Relaxed structures: PuZn2

In PuZn2, one Pu atom in 8 was replaced by Hf or W. All runs used one cell of 24 atoms, in which the atoms and the lattice relaxed.

Hf substituting for Pu in PuZn2 (Fd-3m), 1 in 8, spin-polarized, relaxed in PBEsol:
{"group": "P-43m", "cell": {"a": 7.493}, "sites": [["Hf", "1b", 0.5, 0.5, 0.5], ["Pu", "3d", 0, 0, 0.5], ["Pu", "4e", 0.245, 0.245, 0.245], ["Zn", "4e", 0.1268, 0.1268, 0.8732], ["Zn", "12i", 0.1312, 0.3783, 0.6217]]}

Hf substituting for Pu in PuZn2 (Fd-3m), 1 in 8, spin-polarized, relaxed in r2SCAN:
{"group": "P-43m", "cell": {"a": 7.623}, "sites": [["Hf", "1b", 0.5, 0.5, 0.5], ["Pu", "3d", 0, 0, 0.5], ["Pu", "4e", 0.245, 0.245, 0.245], ["Zn", "4e", 0.1269, 0.1269, 0.8731], ["Zn", "12i", 0.1327, 0.3788, 0.6212]]}

Hf substituting for Pu in PuZn2 (Fd-3m), 1 in 8, spin-polarized, relaxed in HSE06:
{"group": "P-43m", "cell": {"a": 7.773}, "sites": [["Hf", "1b", 0.5, 0.5, 0.5], ["Pu", "3d", 0, 0, 0.5], ["Pu", "4e", 0.2443, 0.2443, 0.2443], ["Zn", "4e", 0.1278, 0.1278, 0.8721], ["Zn", "12i", 0.1343, 0.3797, 0.6203]]}

W substituting for Pu in PuZn2 (Fd-3m), 1 in 8, spin-polarized, relaxed in PBEsol:
{"group": "P-43m", "cell": {"a": 7.439}, "sites": [["Pu", "3d", 0, 0, 0.5], ["Pu", "4e", 0.2463, 0.2463, 0.2463], ["W", "1b", 0.5, 0.5, 0.5], ["Zn", "4e", 0.1276, 0.1276, 0.8724], ["Zn", "12i", 0.1354, 0.3801, 0.6199]]}

W substituting for Pu in PuZn2 (Fd-3m), 1 in 8, spin-polarized, relaxed in r2SCAN:
{"group": "P-43m", "cell": {"a": 7.576}, "sites": [["Pu", "3d", 0, 0, 0.5], ["Pu", "4e", 0.2487, 0.2487, 0.2487], ["W", "1b", 0.5, 0.5, 0.5], ["Zn", "4e", 0.1266, 0.1266, 0.8734], ["Zn", "12i", 0.1351, 0.3794, 0.6206]]}

W substituting for Pu in PuZn2 (Fd-3m), 1 in 8, spin-polarized, relaxed in HSE06:
{"group": "P-43m", "cell": {"a": 7.714}, "sites": [["Pu", "3d", 0, 0, 0.5], ["Pu", "4e", 0.2523, 0.2523, 0.2523], ["W", "1b", 0.5, 0.5, 0.5], ["Zn", "4e", 0.1269, 0.1269, 0.8731], ["Zn", "12i", 0.1356, 0.3795, 0.6205]]}
